PbGeSiN4 (Imma)

PbGeSiN4 was modelled from SnGeSiN4 (Imma; itself made from Ge3N4 by substitution) by replacing Sn by Pb.

How was it computed?
Structure relaxed by r2SCAN in our DFT code. Also run on that structure: the hybrid HSE06 (VASP).

Computing times, on virtual CPUs of a shared AMD EPYC server
Method | k-points | One run
r2SCAN (our DFT code) | 5×5×5 | 39 s on 1 CPU
SCAN (VASP) | 5×5×5 | not given
MS0 (VASP) | 5×5×5 | not given
HSE06 (VASP) | 3×3×3 | not given
M05 (VASP) | 3×3×3 | not given
One run is the wall time to compute the 14-atom cell from scratch, at fixed geometry with those k-points, plus any analysis of its bands, orbitals and charges, which differs between methods.

Spin-orbit coupling is left out of the properties listed below, though the crystal holds Pb. For the thermal conductivity, force constants were fitted to randomly displaced supercells, with k-meshes of their own, for the phonons' Boltzmann equation with three-phonon, four-phonon and isotope scattering. The crystal is perfect, ordered and at its 0 K volume, and conduction and scattering by electrons are left out. With r2SCAN or PBEsol, half of about 90 measured crystals came within a fifth and nine in ten within a factor of 2, not counting the softest and most anharmonic, for which no value is given. Heat that tunnels between modes is added, by Wigner's formula. Where vibrations are sensitive to thermal motion, as here, PBEsol has typically come out a sixth too low. A random alloy can conduct several times less than an ordered one, and tens of times less if its masses differ widely. A learned potential lacks long-range dipole forces, and is typically 10 to 25% from DFT.

What does the calculation predict?
Method | Band gap (eV) | Formation energy (eV/atom) | Volume per atom (Å³) | Mean lattice thermal conductivity at 300 K (W/(m K))
r2SCAN | 0.58 | 0.252 | 11.04 | 6.0
HSE06 | 1.26 | n/a | n/a | n/a

In r2SCAN the gap is direct; the valence edge is mainly N p; the conduction edge is mainly Pb s, N p and Si p. With a new fit of force constants to other supercells, with denser k-meshes, and a denser mesh of phonons, r2SCAN gives a mean lattice thermal conductivity at 300 K of 6.5 W/(m K). M05 typically makes a semiconductor's gap 0.8 eV too wide. The hybrid M05 in the program VASP disagrees on the band gap, giving 2.52 eV. Local-orbital PBEsol in the program SIESTA disagrees on the band gap, giving 0.13 eV.

What is known of its stability?
At 0 K, r2SCAN finds no imaginary vibration at the zone centre. In r2SCAN it is unstable against its elements.

Where are the atoms?
data_PbGeSiN4
_symmetry_space_group_name_H-M 'Imma'
_symmetry_Int_Tables_number 74
_cell_length_a 6.034
_cell_length_b 6.049
_cell_length_c 8.471
_cell_angle_alpha 90
_cell_angle_beta 90
_cell_angle_gamma 90
loop_
_atom_site_label
_atom_site_fract_x
_atom_site_fract_y
_atom_site_fract_z
N1 0.2414 0.25 0.0115
N2 0 0.0166 0.2383
Si1 0 0.25 0.3653
Ge1 0 0 0
Pb1 0.25 0.25 0.75